Relaxed structures: Pb4Sb2S5Te2

A uniaxial stress strained Pb4Sb2S5Te2 along [1-100]. Positive strain is tensile. Indices refer to the conventional cell of the ordered crystal (R-3m). The atoms and the rest of the lattice relaxed, so that the only stress is the imposed one.

Pb4Sb2S5Te2 (R-3m), relaxed in rev-vdW-DF2 (VASP):
{"group": "R-3m", "cell": {"a": 4.2, "c": 70.895}, "sites": [["Pb", "6c", 0, 0, 0.0732], ["Pb", "6c", 0, 0, 0.3089], ["S", "3a", 0, 0, 0], ["S", "6c", 0, 0, 0.236], ["S", "6c", 0, 0, 0.3821], ["Sb", "6c", 0, 0, 0.4543], ["Te", "6c", 0, 0, 0.1457]]}

Pb4Sb2S5Te2 (R-3m), relaxed in vdW-DF-cx (SIESTA):
{"group": "R-3m", "cell": {"a": 4.207, "c": 70.896}, "sites": [["Pb", "6c", 0, 0, 0.073], ["Pb", "6c", 0, 0, 0.309], ["S", "3a", 0, 0, 0], ["S", "6c", 0, 0, 0.2362], ["S", "6c", 0, 0, 0.382], ["Sb", "6c", 0, 0, 0.4542], ["Te", "6c", 0, 0, 0.1457]]}

Pb4Sb2S5Te2 (R-3m), -0.8% uniaxial strain along [1-100], relaxed in r2SCAN+rVV10 (VASP):
{"group": "C2/m", "cell": {"a": 7.191, "b": 4.194, "c": 23.957, "beta": 96.01}, "sites": [["Pb", "4i", 0.0732, 0, 0.2181], ["Pb", "4i", 0.191, 0.5, 0.0727], ["S", "2a", 0, 0, 0], ["S", "4i", 0.1182, 0.5, 0.8548], ["S", "4i", 0.2365, 0, 0.7101], ["Sb", "4i", 0.0456, 0.5, 0.6397], ["Te", "4i", 0.145, 0, 0.4331]]}

Pb4Sb2S5Te2 (R-3m), -0.8% uniaxial strain along [1-100], relaxed in rev-vdW-DF2 (VASP):
{"group": "C2/m", "cell": {"a": 7.216, "b": 4.208, "c": 23.842, "beta": 96.06}, "sites": [["Pb", "4i", 0.0736, 0, 0.2196], ["Pb", "4i", 0.1912, 0.5, 0.0731], ["S", "2a", 0, 0, 0], ["S", "4i", 0.1179, 0.5, 0.8538], ["S", "4i", 0.2359, 0, 0.708], ["Sb", "4i", 0.0449, 0.5, 0.6372], ["Te", "4i", 0.1461, 0, 0.437]]}

Pb4Sb2S5Te2 (R-3m), -0.8% uniaxial strain along [1-100], relaxed in vdW-DF-cx (SIESTA):
{"group": "C2/m", "cell": {"a": 7.229, "b": 4.215, "c": 23.835, "beta": 96.09}, "sites": [["Pb", "4i", 0.0734, 0, 0.2192], ["Pb", "4i", 0.191, 0.5, 0.073], ["S", "2a", 0, 0, 0], ["S", "4i", 0.1178, 0.5, 0.854], ["S", "4i", 0.2357, 0, 0.7084], ["Sb", "4i", 0.0446, 0.5, 0.6374], ["Te", "4i", 0.1468, 0, 0.4372]]}

Pb4Sb2S5Te2 (R-3m), -1.6% uniaxial strain along [1-100], relaxed in r2SCAN+rVV10 (VASP):
{"group": "C2/m", "cell": {"a": 7.134, "b": 4.203, "c": 24.041, "beta": 96.24}, "sites": [["Pb", "4i", 0.0739, 0, 0.2181], ["Pb", "4i", 0.1912, 0.5, 0.0727], ["S", "2a", 0, 0, 0], ["S", "4i", 0.118, 0.5, 0.8548], ["S", "4i", 0.2361, 0, 0.7101], ["Sb", "4i", 0.0443, 0.5, 0.6397], ["Te", "4i", 0.146, 0, 0.4332]]}

Pb4Sb2S5Te2 (R-3m), -1.6% uniaxial strain along [1-100], relaxed in rev-vdW-DF2 (VASP):
{"group": "C2/m", "cell": {"a": 7.158, "b": 4.216, "c": 23.928, "beta": 96.27}, "sites": [["Pb", "4i", 0.0741, 0, 0.2196], ["Pb", "4i", 0.1913, 0.5, 0.0732], ["S", "2a", 0, 0, 0], ["S", "4i", 0.1177, 0.5, 0.8538], ["S", "4i", 0.2356, 0, 0.7079], ["Sb", "4i", 0.044, 0.5, 0.6371], ["Te", "4i", 0.1468, 0, 0.437]]}

Pb4Sb2S5Te2 (R-3m), -1.6% uniaxial strain along [1-100], relaxed in vdW-DF-cx (SIESTA):
{"group": "C2/m", "cell": {"a": 7.171, "b": 4.224, "c": 23.917, "beta": 96.32}, "sites": [["Pb", "4i", 0.0738, 0, 0.2192], ["Pb", "4i", 0.1911, 0.5, 0.073], ["S", "2a", 0, 0, 0], ["S", "4i", 0.1177, 0.5, 0.854], ["S", "4i", 0.2355, 0, 0.7085], ["Sb", "4i", 0.0438, 0.5, 0.6374], ["Te", "4i", 0.1473, 0, 0.4372]]}

Pb4Sb2S5Te2 (R-3m), -2.4% uniaxial strain along [1-100], relaxed in r2SCAN+rVV10 (VASP):
{"group": "C2/m", "cell": {"a": 7.076, "b": 4.212, "c": 24.123, "beta": 96.48}, "sites": [["Pb", "4i", 0.0743, 0, 0.2181], ["Pb", "4i", 0.1913, 0.5, 0.0727], ["S", "2a", 0, 0, 0], ["S", "4i", 0.1179, 0.5, 0.8548], ["S", "4i", 0.2359, 0, 0.71], ["Sb", "4i", 0.0435, 0.5, 0.6396], ["Te", "4i", 0.1467, 0, 0.4332]]}

Pb4Sb2S5Te2 (R-3m), -2.4% uniaxial strain along [1-100], relaxed in rev-vdW-DF2 (VASP):
{"group": "C2/m", "cell": {"a": 7.099, "b": 4.225, "c": 24.012, "beta": 96.49}, "sites": [["Pb", "4i", 0.0744, 0, 0.2196], ["Pb", "4i", 0.1914, 0.5, 0.0732], ["S", "2a", 0, 0, 0], ["S", "4i", 0.1176, 0.5, 0.8538], ["S", "4i", 0.2354, 0, 0.7079], ["Sb", "4i", 0.0432, 0.5, 0.6371], ["Te", "4i", 0.1474, 0, 0.437]]}

Pb4Sb2S5Te2 (R-3m), -2.4% uniaxial strain along [1-100], relaxed in vdW-DF-cx (SIESTA):
{"group": "C2/m", "cell": {"a": 7.113, "b": 4.234, "c": 23.996, "beta": 96.58}, "sites": [["Pb", "4i", 0.0744, 0, 0.2192], ["Pb", "4i", 0.1913, 0.5, 0.073], ["S", "2a", 0, 0, 0], ["S", "4i", 0.1175, 0.5, 0.854], ["S", "4i", 0.235, 0, 0.7084], ["Sb", "4i", 0.0427, 0.5, 0.6373], ["Te", "4i", 0.1483, 0, 0.4373]]}

Pb4Sb2S5Te2 (R-3m), -2.4% uniaxial strain along [1-100], other dimensions held, relaxed in r2SCAN+rVV10 (VASP):
{"group": "C2/m", "cell": {"a": 7.075, "b": 4.185, "c": 23.862, "beta": 95.67}, "sites": [["Pb", "4i", 0.071, 0, 0.2191], ["Pb", "4i", 0.1902, 0.5, 0.073], ["S", "2a", 0, 0, 0], ["S", "4i", 0.12, 0.5, 0.8541], ["S", "4i", 0.2401, 0, 0.7087], ["Sb", "4i", 0.0494, 0.5, 0.6381], ["Te", "4i", 0.1387, 0, 0.4354]]}

Pb4Sb2S5Te2 (R-3m), -2.4% uniaxial strain along [1-100], other dimensions held, relaxed in rev-vdW-DF2 (VASP):
{"group": "C2/m", "cell": {"a": 7.099, "b": 4.2, "c": 23.751, "beta": 95.72}, "sites": [["Pb", "4i", 0.0722, 0, 0.2204], ["Pb", "4i", 0.1906, 0.5, 0.0734], ["S", "2a", 0, 0, 0], ["S", "4i", 0.119, 0.5, 0.8532], ["S", "4i", 0.2383, 0, 0.7068], ["Sb", "4i", 0.0476, 0.5, 0.6358], ["Te", "4i", 0.1412, 0, 0.439]]}

Pb4Sb2S5Te2 (R-3m), -2.4% uniaxial strain along [1-100], other dimensions held, relaxed in vdW-DF-cx (SIESTA):
{"group": "C2/m", "cell": {"a": 7.113, "b": 4.207, "c": 23.728, "beta": 95.73}, "sites": [["Pb", "4i", 0.0712, 0, 0.2199], ["Pb", "4i", 0.1904, 0.5, 0.0733], ["S", "2a", 0, 0, 0], ["S", "4i", 0.1195, 0.5, 0.8535], ["S", "4i", 0.2391, 0, 0.7075], ["Sb", "4i", 0.0491, 0.5, 0.6363], ["Te", "4i", 0.1403, 0, 0.439]]}
